Trigonal ScAs3Se2Te4 from first principles

This crystal was built from BiSb3Se2Te4 (R3m; itself made from Sb2SeTe2 by substitution) by replacing Bi by Sc, then replacing Sb by As.

The geometry is from r2SCAN+rVV10 (our DFT code, 500 eV cutoff) under symmetry constraints. Single-point runs followed with the hybrid HSE06 (our DFT code) and r2SCAN+SOC (our DFT code). Values from rVV10 (our DFT code) follow a separate relaxation.

Computing times, on virtual CPUs of a shared AMD EPYC server
Method | k-points | One run
r2SCAN+rVV10 (our DFT code) | 9×9×9 | 3.7 min on 2 CPUs
r2SCAN+rVV10 (VASP) | 9×9×9 | not given
rVV10 (our DFT code) | 9×9×9 | 3.6 min on 2 CPUs
r2SCAN+SOC (our DFT code) | 9×9×9 | 4.2 min on 6 CPUs
HSE06 (our DFT code) | 5×5×5 | 71 s on 8 CPUs
PBE0 (VASP) | 4×4×4 | not given
One run is the wall time to compute the 10-atom cell from scratch, at fixed geometry with those k-points, plus any analysis of its bands, orbitals and charges, which differs between methods. Semilocal runs correct the energies, forces and stresses of PBE0 (VASP) for a coarse k-mesh, and a single run's time leaves them out.

Property | r2SCAN+rVV10 | HSE06 | rVV10 | r2SCAN+SOC
Band gap (eV) | 0.65 | 0.83 | 0.39 | 0.36
Formation energy (eV/atom) | −0.427 | n/a | −0.370 | n/a
Volume per atom (Å³) | 26.63 | n/a | 27.80 | n/a
Harmonic-mean electron mass (m_e) | 0.129 | n/a | 0.110 | 0.114
Harmonic-mean hole mass (m_e) | 0.52 | n/a | 0.33 | 0.23

In r2SCAN+rVV10 the gap is nearly direct. PBE0 typically makes a semiconductor's gap 0.5 eV too wide. The hybrid PBE0 in the program VASP disagrees on the band gap, giving 1.38 eV.

The crystal is trigonal (R3m). Its primitive cell in extended XYZ format, in Å:
10
Lattice="-3.9732 0 0 1.9866 -3.4409 0 1.9866 1.147 19.4759" pbc="T T T"
Se 0 0 14.648
Se 0 -2.294 4.941
As 0 0 3.097
As 1.987 -1.147 12.921
As 0 -2.294 16.254
Te 0 0 8.214
Te -1.987 -1.147 1.54
Te 1.987 -1.147 17.884
Te 0 -2.294 11.333
Sc -1.987 -1.147 6.549

Sc has 3 Se at 2.80 and 3 Te at 2.83 Å.